Computed properties of FeNiZn2 (P4/mmm)

The starting structure is a calculated one from the Alexandria database (agm003178481).

How was it computed?
Our DFT code relaxed the cell in r2SCAN, with our DFT code's soft PAW datasets, plane waves to 500 eV, Gaussian smearing of 0.1 eV. That geometry also served for the hybrid HSE06 (our DFT code). A copy was also relaxed with PBEsol (our DFT code).

Computing times, on virtual CPUs of a shared AMD EPYC server
Method | k-points | One run
r2SCAN (our DFT code) | 15×15×6 | 81 s on 1 CPU
r2SCAN (VASP) | 15×15×6 | not given
PBEsol (our DFT code) | 15×15×6 | 46 s on 1 CPU
r2SCAN+rVV10 (our DFT code) | 15×15×6 | 36 s on 1 CPU
HSE06 (our DFT code) | 14×14×6 | 1.8 min on 8 CPUs
PBEsol+DMFT (w2dynamics) | 14×14×6 | not given
One run is the wall time to compute the 4-atom cell from scratch, at fixed geometry with those k-points, plus any analysis of its bands, orbitals and charges, which differs between methods. DMFT's k-points and times are for primitive cells, which can have fewer atoms, and one run covers its bands and all the iterations of its loop.

r2SCAN tends to overstate a metal's moments. HSE06 tends to make a metal's bands too wide and its moments too large, so a GGA is often nearer to measurement. The spins were started parallel, and another order may lie lower.

Where are the atoms?
The crystal is tetragonal (P4/mmm). Its primitive cell in JSON:
{"lattice_angstrom": [[2.6147, 0.0, 0.0], [0.0, 2.6147, 0.0], [0.0, 0.0, 7.0895]], "species": ["Fe", "Ni", "Zn", "Zn"], "fractional": [[0.0, 0.0, 0.0], [0.0, 0.0, 0.5], [0.5, 0.5, 0.264], [0.5, 0.5, 0.736]]}

What is known of its stability?
At 0 K, PBEsol finds no imaginary vibration at the zone centre.

What does the calculation predict?
Formation energy (eV/atom): r2SCAN gives −0.106, PBEsol gives −0.115
Spin moment per atom (μB): r2SCAN gives 0.63, HSE06 gives 0.65, PBEsol gives 0.55
Volume per atom (Å³): r2SCAN gives 12.12, PBEsol gives 11.77
Bulk modulus (GPa): PBEsol gives 163

It has no band gap in r2SCAN, and the states at the Fermi level are mainly Fe d and Ni d. It has none in HSE06 either. The hybrid HSE12s in our DFT code has no result, as its electronic state failed the program's own checks. Dynamical mean-field theory (PBEsol+DMFT in w2dynamics; U = 6.6 eV and J = 0.82 eV on Fe d; U = 8.5 eV and J = 0.93 eV on Ni d) describes the paramagnet at 600 K. Such results depend on U and J. The paramagnet is a bad metal, in which d electrons of Fe scatter too strongly to form quasiparticles, so it has no mass enhancement. It has unscreened d moments of up to 2.0 μB.